Relaxed structures: RuAl2

Superlattices of RuAl2 and OsAl2 were built with (010) interfaces. Each has n planes of Ru and then n of Os, and n was varied. Each stands free: its atoms and lattice relaxed, so the two kinds of layer share one in-plane lattice. The two pure crystals are given unstrained, in the same structure.

RuAl2 (Pnma), relaxed in HSE12:
{"group": "Pnma", "cell": {"a": 5.01, "b": 4.128, "c": 7.927}, "sites": [["Al", "4c", 0.1143, 0.25, 0.2], ["Al", "4c", 0.1508, 0.25, 0.549], ["Ru", "4c", 0.1486, 0.25, 0.8758]]}

OsRuAl4 (Pmc21), 1 + 1 superlattice, relaxed in PBEsol:
{"group": "Pmc2_1", "cell": {"a": 4.15, "b": 7.958, "c": 5.04}, "sites": [["Al", "2a", 0, 0.2017, 0.1511], ["Al", "2a", 0, 0.453, 0.6196], ["Al", "2b", 0.5, 0.0484, 0.3826], ["Al", "2b", 0.5, 0.2962, 0.8482], ["Os", "2b", 0.5, 0.3742, 0.3477], ["Ru", "2a", 0, 0.125, 0.651]]}

OsRuAl4 (Pmc21), 1 + 1 superlattice, relaxed in HSE06:
{"group": "Pmc2_1", "cell": {"a": 4.149, "b": 7.949, "c": 5.025}, "sites": [["Al", "2a", 0, 0.2006, 0.1504], ["Al", "2a", 0, 0.4524, 0.6183], ["Al", "2b", 0.5, 0.0493, 0.3841], ["Al", "2b", 0.5, 0.2971, 0.849], ["Os", "2b", 0.5, 0.3729, 0.3493], ["Ru", "2a", 0, 0.1269, 0.6488]]}

OsRuAl4 (Pmc21), 1 + 1 superlattice, relaxed in HSE12:
{"group": "Pmc2_1", "cell": {"a": 4.143, "b": 7.934, "c": 5.015}, "sites": [["Al", "2a", 0, 0.2004, 0.1501], ["Al", "2a", 0, 0.4522, 0.6183], ["Al", "2b", 0.5, 0.0496, 0.3844], ["Al", "2b", 0.5, 0.2971, 0.8492], ["Os", "2b", 0.5, 0.3727, 0.3497], ["Ru", "2a", 0, 0.1274, 0.6483]]}

OsRuAl4 (P21/c), 2 + 2 superlattice, relaxed in PBEsol:
{"group": "P2_1/c", "cell": {"a": 8.287, "b": 7.963, "c": 5.043, "beta": 90.02}, "sites": [["Al", "4e", 0.1241, 0.7021, 0.616], ["Al", "4e", 0.1241, 0.048, 0.6521], ["Al", "4e", 0.3741, 0.2026, 0.8792], ["Al", "4e", 0.3742, 0.5468, 0.8491], ["Os", "4e", 0.3761, 0.6242, 0.3475], ["Ru", "4e", 0.1262, 0.1254, 0.1519]]}

OsRuAl4 (P21/c), 2 + 2 superlattice, relaxed in HSE06:
{"group": "P2_1/c", "cell": {"a": 8.293, "b": 7.949, "c": 5.028, "beta": 90.03}, "sites": [["Al", "4e", 0.1241, 0.701, 0.6149], ["Al", "4e", 0.1245, 0.0492, 0.651], ["Al", "4e", 0.3741, 0.2021, 0.8807], ["Al", "4e", 0.3746, 0.5475, 0.8496], ["Os", "4e", 0.3759, 0.6225, 0.3493], ["Ru", "4e", 0.1261, 0.1236, 0.1492]]}

OsRuAl4 (P21/c), 2 + 2 superlattice, relaxed in HSE12:
{"group": "P2_1/c", "cell": {"a": 8.281, "b": 7.934, "c": 5.016, "beta": 90.04}, "sites": [["Al", "4e", 0.124, 0.7006, 0.6152], ["Al", "4e", 0.1246, 0.0493, 0.6507], ["Al", "4e", 0.374, 0.2018, 0.8808], ["Al", "4e", 0.3746, 0.5474, 0.8498], ["Os", "4e", 0.3758, 0.6224, 0.3496], ["Ru", "4e", 0.1261, 0.1233, 0.1486]]}

OsAl2 (Pnma), relaxed in r2SCAN:
{"group": "Pnma", "cell": {"a": 5.049, "b": 4.165, "c": 7.957}, "sites": [["Al", "4c", 0.1201, 0.25, 0.2038], ["Al", "4c", 0.1505, 0.25, 0.5475], ["Os", "4c", 0.1513, 0.25, 0.8777]]}

OsAl2 (Pnma), relaxed in PBEsol:
{"group": "Pnma", "cell": {"a": 5.045, "b": 4.163, "c": 7.955}, "sites": [["Al", "4c", 0.1204, 0.25, 0.2037], ["Al", "4c", 0.1509, 0.25, 0.5473], ["Os", "4c", 0.152, 0.25, 0.8773]]}

OsAl2 (Pnma), relaxed in HSE06:
{"group": "Pnma", "cell": {"a": 5.031, "b": 4.16, "c": 7.951}, "sites": [["Al", "4c", 0.1203, 0.25, 0.2027], ["Al", "4c", 0.1501, 0.25, 0.5476], ["Os", "4c", 0.1505, 0.25, 0.8779]]}

OsAl2 (Pnma), relaxed in HSE12:
{"group": "Pnma", "cell": {"a": 5.02, "b": 4.155, "c": 7.935}, "sites": [["Al", "4c", 0.1207, 0.25, 0.2023], ["Al", "4c", 0.1498, 0.25, 0.5475], ["Os", "4c", 0.1499, 0.25, 0.878]]}
